La2CuSi (P4/mmm)

This crystal was modelled from La2CuAl (P4/mmm; itself made from MnZn by substitution) by replacing Al by Si.

How was it computed?
We optimised the atoms and lattice with plane-wave PBE in VASP, keeping the symmetry. For comparison we relaxed it with the machine-learned potential MACE-MPA-0.

Computing times, on virtual CPUs of a shared server
Method | k-points | One run
PBE (VASP) | 10×10×5 | 4.8 min on 1 CPU
MACE-MPA-0 | n/a | under 1 s on 1 CPU
One run is the wall time to compute the 4-atom cell from scratch, at fixed geometry with those k-points, plus any analysis of its bands, orbitals and charges, which differs between methods.

The density of states is a broadened average over interpolated bands, and can be 20% or more from the value at the Fermi level itself. The Fermi velocity is from interpolated bands, which at times puts it 10 to 20% too low.

Where are the atoms?
data_La2CuSi
_symmetry_space_group_name_H-M 'P4/mmm'
_symmetry_Int_Tables_number 123
_cell_length_a 3.639
_cell_length_b 3.639
_cell_length_c 7.53
_cell_angle_alpha 90
_cell_angle_beta 90
_cell_angle_gamma 90
loop_
_atom_site_label
_atom_site_fract_x
_atom_site_fract_y
_atom_site_fract_z
Si1 0.5 0.5 0.5
Cu1 0.5 0.5 0
La1 0 0 0.252

What does the calculation predict?
Property | Method and value
Formation energy (eV/atom) | PBE gives −0.336, MACE-MPA-0 gives −0.340
Volume per atom (Å³) | PBE gives 24.93, MACE-MPA-0 gives 24.95
Bulk modulus (GPa) | MACE-MPA-0 gives 47
Density of states at E_F (states/eV per atom) | PBE gives 0.77
Mean Fermi velocity (10⁵ m/s) | PBE gives 3.4

It has no band gap in PBE.

What is known of its stability?
At 0 K, MACE-MPA-0 finds no imaginary vibration in a supercell of 16 atoms.